Relaxed structures: Hf2SeTe3

One point defect at a time was put into Hf2SeTe3: Hf vacancy (next to 6 Te); Hf vacancy (next to 3 Se and 3 Te); Te vacancy (site 3 of 3). The perfect cell has 24 atoms. Its lattice was held, and the atoms relaxed.

A neutral Hf vacancy (next to 6 Te) in Hf2SeTe3 (P3m1), 24-atom cell, relaxed in PBE+D3(BJ) (VASP):
{"group": "P3m1", "cell": {"a": 7.584, "c": 13.425}, "sites": [["Hf", "1a", 0, 0, 0.7612], ["Hf", "3d", 0.1638, 0.3275, 0.2455], ["Hf", "3d", 0.5001, 0.0002, 0.7641], ["Se", "1c", "2/3", "1/3", 0.8801], ["Se", "3d", 0.1666, 0.3333, 0.8794], ["Te", "1a", 0, 0, 0.1043], ["Te", "1a", 0, 0, 0.3861], ["Te", "1c", "2/3", "1/3", 0.6207], ["Te", "3d", 0.1677, 0.3354, 0.6194], ["Te", "3d", 0.504, 0.0079, 0.3758], ["Te", "3d", 0.5052, 0.0104, 0.1166]]}

A neutral Hf vacancy (next to 3 Se and 3 Te) in Hf2SeTe3 (P3m1), 24-atom cell, relaxed in PBE+D3(BJ) (VASP):
23
Lattice="3.7918 -6.5677 0 -7.5837 0 0 0 0 -13.425" pbc="T T T"
Se 0.274 -6.533 -11.962
Se -5.347 -3.459 -11.997
Se -1.664 -3.259 -11.869
Se -7.303 -0.314 -10.962
Hf -3.614 -2.21 -10.545
Hf -1.563 -5.353 -10.439
Hf 2.069 -5.392 -10.333
Te 1.668 -3.015 -8.696
Te -3.632 -0.07 -8.468
Te -1.969 -3.423 -8.372
Te -4.218 -4.948 -7.597
Te -3.923 -2.286 -5.15
Te -0.129 -2.282 -5.182
Te -2.019 -5.617 -5.137
Te 1.684 -5.612 -5.058
Hf -2.016 -3.398 -3.308
Hf 1.769 -3.364 -3.3
Hf -0.123 -0.128 -3.271
Hf -3.965 -0.142 -3.169
Te 1.795 -5.559 -1.451
Te -2.049 -5.567 -1.386
Te -3.881 -2.326 -1.417
Te -0.107 -2.306 -1.418

A neutral Te vacancy (site 3 of 3) in Hf2SeTe3 (P3m1), 24-atom cell, relaxed in PBE+D3(BJ) (VASP):
{"group": "P3m1", "cell": {"a": 7.584, "c": 13.425}, "sites": [["Hf", "1a", 0, 0, 0.7626], ["Hf", "1c", "2/3", "1/3", 0.2503], ["Hf", "3d", 0.0571, 0.5285, 0.7714], ["Hf", "3d", 0.1669, 0.3339, 0.25], ["Se", "1c", "2/3", "1/3", 0.7697], ["Se", "3d", 0.1583, 0.3166, 0.8903], ["Te", "1a", 0, 0, 0.1125], ["Te", "1a", 0, 0, 0.3887], ["Te", "3d", 0.1662, 0.3325, 0.6206], ["Te", "3d", 0.5002, 0.0004, 0.3888], ["Te", "3d", 0.5004, 0.0008, 0.1108]]}
